Crystal record: Sr2ZnH6 (I4/mmm)

Sr2ZnH6 was built from Pb2HgF6 (I4/mmm; itself made from Ba2ZnF6 by substitution) by replacing F by H, then replacing Hg by Zn, then replacing Pb by Sr.

How was it computed?
Structure relaxed by PBEsol in a DFT program. Also run on that structure: the hybrid HSE06 and r2SCAN. Relaxed separately: the machine-learned potential PET-MAD-S 1.6.

Computing times, on virtual CPUs of a shared Intel Xeon (Granite Rapids) server
Method | k-points | One run
PBEsol | 11×11×11 | 20 s on 1 CPU
r2SCAN | 11×11×11 | 44 s on 1 CPU
HSE06 | 6×6×6 | 3.8 min on 1 CPU
PET-MAD-S 1.6 | n/a | under 1 s on 1 CPU
One run is the wall time to compute the 9-atom cell from scratch, at fixed geometry with those k-points, plus any analysis of its bands, orbitals and charges, which differs between methods.

The cell's proportions changed by 27% as it relaxed. A machine-learned potential finds that this structure, once disturbed, distorts and gains at least 31 meV per atom. In PBEsol, the valence edge lies off the points of symmetry and was only roughly located, which at times puts the hole mass 10% or more off.

What does the calculation predict?
Property | Method and value
Band gap (eV) | PBEsol gives 1.07, HSE06 gives 2.26, r2SCAN gives 1.75
Formation energy (eV/atom) | PBEsol gives −0.424, PET-MAD-S 1.6 gives −0.437
Volume per atom (Å³) | PBEsol gives 11.22, PET-MAD-S 1.6 gives 11.81
Bulk modulus (GPa) | PET-MAD-S 1.6 gives 41
Harmonic-mean electron mass (m_e) | PBEsol gives 0.413, r2SCAN gives 0.434
Harmonic-mean hole mass (m_e) | PBEsol gives 0.25

In PBEsol the gap is indirect; the valence edge is mainly H s and Zn d; the conduction edge is mainly Zn s and Sr d.

What is known of its stability?
At 0 K, PBEsol finds it unstable, with imaginary vibration at the zone centre (down to 149i cm⁻¹).

Where are the atoms?
The crystal is tetragonal, I4/mmm (No. 139), with a = 3.861 Å, c = 13.544 Å. Its sites are H 4e (0, 0, 0.3766), 4c (0, 1/2, 0), 4d (0, 1/2, 1/4); Zn 2b (0, 0, 1/2); Sr 4e (0, 0, 0.1461). Sr has 4 H at 2.39 Å; Zn has 6 H at 1.67 to 1.93 Å.